Relaxed structures: Mg2AuSn

In Mg2AuSn, every Au atom was replaced by Cu or Pt. Each began in the structure of Mg2AuSn, and the atoms and the lattice relaxed within its symmetry.

Mg2AuSn (P4/mmm), relaxed in PBEsol (our DFT code):
{"group": "P4/mmm", "cell": {"a": 3.285, "c": 7.525}, "sites": [["Au", "1c", 0.5, 0.5, 0], ["Mg", "2g", 0, 0, 0.2103], ["Sn", "1d", 0.5, 0.5, 0.5]]}

Mg2AuSn (P4/mmm), relaxed in vdW-DF3-opt2 (Quantum ESPRESSO):
{"group": "P4/mmm", "cell": {"a": 3.31, "c": 7.546}, "sites": [["Au", "1c", 0.5, 0.5, 0], ["Mg", "2g", 0, 0, 0.2094], ["Sn", "1d", 0.5, 0.5, 0.5]]}

Mg2AuSn (P4/mmm), relaxed in LDA (Quantum ESPRESSO):
{"group": "P4/mmm", "cell": {"a": 3.246, "c": 7.423}, "sites": [["Au", "1c", 0.5, 0.5, 0], ["Mg", "2g", 0, 0, 0.2102], ["Sn", "1d", 0.5, 0.5, 0.5]]}

Mg2AuSn (P4/mmm), relaxed in r2SCAN+SOC (our DFT code):
{"group": "P4/mmm", "cell": {"a": 3.285, "c": 7.575}, "sites": [["Au", "1c", 0.5, 0.5, 0], ["Mg", "2g", 0, 0, 0.2091], ["Sn", "1d", 0.5, 0.5, 0.5]]}

Mg2AuSn (P4/mmm), relaxed in HSE06 (our DFT code):
{"group": "P4/mmm", "cell": {"a": 3.358, "c": 7.326}, "sites": [["Au", "1c", 0.5, 0.5, 0], ["Mg", "2g", 0, 0, 0.2129], ["Sn", "1d", 0.5, 0.5, 0.5]]}

Mg2CuSn (P4/mmm), relaxed in PBEsol (our DFT code):
{"group": "P4/mmm", "cell": {"a": 3.223, "c": 7.356}, "sites": [["Cu", "1c", 0.5, 0.5, 0], ["Mg", "2g", 0, 0, 0.2028], ["Sn", "1d", 0.5, 0.5, 0.5]]}

Mg2CuSn (P4/mmm), relaxed in vdW-DF3-opt2 (Quantum ESPRESSO):
{"group": "P4/mmm", "cell": {"a": 3.244, "c": 7.38}, "sites": [["Cu", "1c", 0.5, 0.5, 0], ["Mg", "2g", 0, 0, 0.2021], ["Sn", "1d", 0.5, 0.5, 0.5]]}

Mg2CuSn (P4/mmm), relaxed in LDA (Quantum ESPRESSO):
{"group": "P4/mmm", "cell": {"a": 3.177, "c": 7.263}, "sites": [["Cu", "1c", 0.5, 0.5, 0], ["Mg", "2g", 0, 0, 0.2017], ["Sn", "1d", 0.5, 0.5, 0.5]]}

Mg2CuSn (P4/mmm), relaxed in r2SCAN+SOC (our DFT code):
{"group": "P4/mmm", "cell": {"a": 3.225, "c": 7.407}, "sites": [["Cu", "1c", 0.5, 0.5, 0], ["Mg", "2g", 0, 0, 0.2021], ["Sn", "1d", 0.5, 0.5, 0.5]]}

Mg2CuSn (P4/mmm), relaxed in HSE06 (our DFT code) (doubtful: it relaxed to a cell whose proportions differ from the given one's by over 8%):
{"group": "P4/mmm", "cell": {"a": 3.358, "c": 6.937}, "sites": [["Cu", "1c", 0.5, 0.5, 0], ["Mg", "2g", 0, 0, 0.2125], ["Sn", "1d", 0.5, 0.5, 0.5]]}

Mg2PtSn (P4/mmm), relaxed in PBEsol (our DFT code):
{"group": "P4/mmm", "cell": {"a": 3.161, "c": 7.638}, "sites": [["Mg", "2g", 0, 0, 0.2037], ["Pt", "1c", 0.5, 0.5, 0], ["Sn", "1d", 0.5, 0.5, 0.5]]}

Mg2PtSn (P4/mmm), relaxed in vdW-DF3-opt2 (Quantum ESPRESSO):
{"group": "P4/mmm", "cell": {"a": 3.185, "c": 7.642}, "sites": [["Mg", "2g", 0, 0, 0.2027], ["Pt", "1c", 0.5, 0.5, 0], ["Sn", "1d", 0.5, 0.5, 0.5]]}

Mg2PtSn (P4/mmm), relaxed in LDA (Quantum ESPRESSO):
{"group": "P4/mmm", "cell": {"a": 3.124, "c": 7.543}, "sites": [["Mg", "2g", 0, 0, 0.2042], ["Pt", "1c", 0.5, 0.5, 0], ["Sn", "1d", 0.5, 0.5, 0.5]]}

Mg2PtSn (P4/mmm), relaxed in r2SCAN+SOC (our DFT code):
{"group": "P4/mmm", "cell": {"a": 3.173, "c": 7.619}, "sites": [["Mg", "2g", 0, 0, 0.2031], ["Pt", "1c", 0.5, 0.5, 0], ["Sn", "1d", 0.5, 0.5, 0.5]]}

Mg2CuSn (P4/mmm), held on the lattice of Mg2AuSn, relaxed in r2SCAN (our DFT code):
{"group": "P4/mmm", "cell": {"a": 3.295, "c": 7.558}, "sites": [["Cu", "1c", 0.5, 0.5, 0], ["Mg", "2g", 0, 0, 0.2004], ["Sn", "1d", 0.5, 0.5, 0.5]]}

Mg2CuSn (P4/mmm), held on the lattice of Mg2AuSn, relaxed in PBEsol (our DFT code):
{"group": "P4/mmm", "cell": {"a": 3.285, "c": 7.525}, "sites": [["Cu", "1c", 0.5, 0.5, 0], ["Mg", "2g", 0, 0, 0.2012], ["Sn", "1d", 0.5, 0.5, 0.5]]}

Mg2CuSn (P4/mmm), held on the lattice of Mg2AuSn, relaxed in vdW-DF3-opt2 (Quantum ESPRESSO):
{"group": "P4/mmm", "cell": {"a": 3.311, "c": 7.544}, "sites": [["Cu", "1c", 0.5, 0.5, 0], ["Mg", "2g", 0, 0, 0.2004], ["Sn", "1d", 0.5, 0.5, 0.5]]}

Mg2CuSn (P4/mmm), held on the lattice of Mg2AuSn, relaxed in LDA (Quantum ESPRESSO):
{"group": "P4/mmm", "cell": {"a": 3.246, "c": 7.422}, "sites": [["Cu", "1c", 0.5, 0.5, 0], ["Mg", "2g", 0, 0, 0.2001], ["Sn", "1d", 0.5, 0.5, 0.5]]}

Mg2CuSn (P4/mmm), held on the lattice of Mg2AuSn, relaxed in r2SCAN+SOC (our DFT code):
{"group": "P4/mmm", "cell": {"a": 3.284, "c": 7.578}, "sites": [["Cu", "1c", 0.5, 0.5, 0], ["Mg", "2g", 0, 0, 0.2004], ["Sn", "1d", 0.5, 0.5, 0.5]]}

Mg2CuSn (P4/mmm), held on the lattice of Mg2AuSn, relaxed in HSE06 (our DFT code):
{"group": "P4/mmm", "cell": {"a": 3.358, "c": 7.324}, "sites": [["Cu", "1c", 0.5, 0.5, 0], ["Mg", "2g", 0, 0, 0.2079], ["Sn", "1d", 0.5, 0.5, 0.5]]}
